Relaxed structures: BaPd2Bi3

One point defect at a time was put into BaPd2Bi3: Pd vacancy (next to 6 Bi); Bi interstitial; N interstitial. The perfect cell has 24 atoms. Its lattice was held, and the atoms relaxed.

A neutral Pd vacancy (next to 6 Bi) in BaPd2Bi3 (R-3m), 24-atom cell, relaxed in r2SCAN:
{"group": "R-3m", "cell": {"a": 8.79, "c": 33.002}, "sites": [["Ba", "6c", 0, 0, 0.1109], ["Ba", "6c", 0, 0, 0.3891], ["Bi", "18h", 0.0097, 0.5048, 0.8679], ["Bi", "18h", 0.0119, 0.5059, 0.3674], ["Pd", "3b", 0, 0, 0.5], ["Pd", "9d", 0, 0.5, 0.5], ["Pd", "9e", 0, 0.5, 0]]}

A neutral Pd vacancy (next to 6 Bi) in BaPd2Bi3 (R-3m), 24-atom cell, relaxed in PBEsol:
{"group": "R-3m", "cell": {"a": 8.709, "c": 31.994}, "sites": [["Ba", "6c", 0, 0, 0.1119], ["Ba", "6c", 0, 0, 0.3883], ["Bi", "18h", 0.0106, 0.5053, 0.8696], ["Bi", "18h", 0.0141, 0.5071, 0.3696], ["Pd", "3b", 0, 0, 0.5], ["Pd", "9d", 0, 0.5, 0.5], ["Pd", "9e", 0, 0.5, 0]]}

A neutral Bi interstitial in BaPd2Bi3 (R-3m), 24-atom cell, relaxed in r2SCAN:
{"group": "R-3m", "cell": {"a": 8.79, "c": 33.002}, "sites": [["Ba", "6c", 0, 0, 0.1361], ["Ba", "6c", 0, 0, 0.3625], ["Bi", "3a", 0, 0, 0], ["Bi", "18h", 0.023, 0.5115, 0.387], ["Bi", "18h", 0.0289, 0.5144, 0.1224], ["Pd", "6c", 0, 0, 0.2323], ["Pd", "18h", 0.0003, 0.5001, 0.7489]]}

A neutral Bi interstitial in BaPd2Bi3 (R-3m), 24-atom cell, relaxed in PBEsol:
{"group": "R-3m", "cell": {"a": 8.709, "c": 31.994}, "sites": [["Ba", "6c", 0, 0, 0.1342], ["Ba", "6c", 0, 0, 0.3639], ["Bi", "3a", 0, 0, 0], ["Bi", "18h", 0.0333, 0.5167, 0.386], ["Bi", "18h", 0.0342, 0.5171, 0.1229], ["Pd", "6c", 0, 0, 0.2289], ["Pd", "18h", 0.0057, 0.5028, 0.7457]]}

A neutral N interstitial in BaPd2Bi3 (R-3m), 24-atom cell, relaxed in r2SCAN:
{"group": "R-3m", "cell": {"a": 8.79, "c": 33.002}, "sites": [["Ba", "6c", 0, 0, 0.1401], ["Ba", "6c", 0, 0, 0.3587], ["Bi", "18h", 0.0017, 0.5008, 0.6164], ["Bi", "18h", 0.051, 0.5255, 0.1223], ["N", "3b", 0, 0, 0.5], ["Pd", "6c", 0, 0, 0.2449], ["Pd", "18h", 0.0019, 0.5009, 0.7477]]}

A neutral N interstitial in BaPd2Bi3 (R-3m), 24-atom cell, relaxed in PBEsol:
{"group": "R-3m", "cell": {"a": 8.709, "c": 31.994}, "sites": [["Ba", "6c", 0, 0, 0.1398], ["Ba", "6c", 0, 0, 0.3609], ["Bi", "18h", 0, 0.5, 0.8813], ["Bi", "18h", 0.0462, 0.5231, 0.6226], ["N", "3a", 0, 0, 0], ["Pd", "6c", 0, 0, 0.2553], ["Pd", "18h", 0.0039, 0.502, 0.2465]]}
